LuBiO4 (I41/a)

This crystal was built from LuVO4 (I41/a) by replacing V by Bi.

Structure relaxed by HSE06 in our DFT code. Also run on that structure: MVS (VASP). Relaxed separately: r2SCAN (our DFT code) and the machine-learned potential CHGNet 0.3.0.

Computing times, on virtual CPUs of a shared AMD EPYC server
Method | k-points | One run
HSE06 (our DFT code) | 5×5×5 | 42 s on 4 CPUs
r2SCAN (our DFT code) | 5×5×5 | 50 s on 1 CPU
MVS (VASP) | 5×5×5 | not given
r2SCAN+rVV10 (VASP) | 5×5×5 | not given
DD-r2SCANH (our DFT code) | 3×3×3 | 57 s on 1 CPU
CHGNet 0.3.0 | n/a | under 1 s on 1 CPU
One run is the wall time to compute the 12-atom cell from scratch, at fixed geometry with those k-points, plus any analysis of its bands, orbitals and charges, which differs between methods. One run of DD-r2SCANH (our DFT code) leaves out the run for its permittivity.

A machine-learned potential finds that this structure, once disturbed, distorts and gains at least 7 meV per atom. Spin-orbit coupling is left out of the properties listed below, though the crystal holds Bi. MVS is the meta-GGA “made very simple”, a forerunner of SCAN.

Band gap (eV): HSE06 gives 2.48, r2SCAN gives 1.15, MVS gives 1.82
Formation energy (eV/atom): HSE06 gives −1.979, r2SCAN gives −2.177
Volume per atom (Å³): HSE06 gives 12.73, r2SCAN gives 12.71, CHGNet 0.3.0 gives 13.07
Harmonic-mean electron mass (m_e): r2SCAN gives 0.296, MVS gives 0.323

In HSE06 the gap is nearly direct.

At 0 K, PBEsol in our DFT code finds it unstable against strain.

The crystal is tetragonal (I41/a). Its primitive cell in fractional coordinates:
a, b, c = 5.259, 5.259, 6.657 Å; α, β, γ = 113.26°, 113.26°, 90°
O 0.3943 0.853 0.1882
O 0.3557 0.397 0.3118
O 0.603 0.0438 0.6882
O 0.147 0.2062 0.8118
O 0.7938 0.3352 0.1882
O 0.9562 0.9148 0.3118
O 0.0852 0.6443 0.6882
O 0.6648 0.6057 0.8118
Bi 0.25 0.75 0.5
Bi 0.5 0.5 0
Lu 0.75 0.25 0.5
Lu 0 0 0

Lu has 8 O at 2.28 to 2.38 Å; Bi has 8 O at 2.01 to 2.70 Å.